Relaxed structures: ZrSnS2Se2

Sheets with different numbers of (100) layers were taken from layered ZrSnS2Se2, stacked as in the bulk. Indices refer to the conventional cell of the ordered crystal (Pm). Each sheet stands free in vacuum, and its atoms and in-plane lattice relaxed.

ZrSnS2Se2 (Pm), relaxed in PBE+D3(BJ) (GPAW):
{"group": "Pm", "cell": {"a": 5.921, "b": 3.695, "c": 6.555, "beta": 91.41}, "sites": [["S", "1a", 0.2559, 0, 0.6749], ["S", "1b", 0.2464, 0.5, 0.1581], ["Se", "1a", 0.7386, 0, 0.3492], ["Se", "1b", 0.7362, 0.5, 0.8115], ["Sn", "1a", 0.9785, 0, 0.0103], ["Zr", "1b", 0.0444, 0.5, 0.496]]}
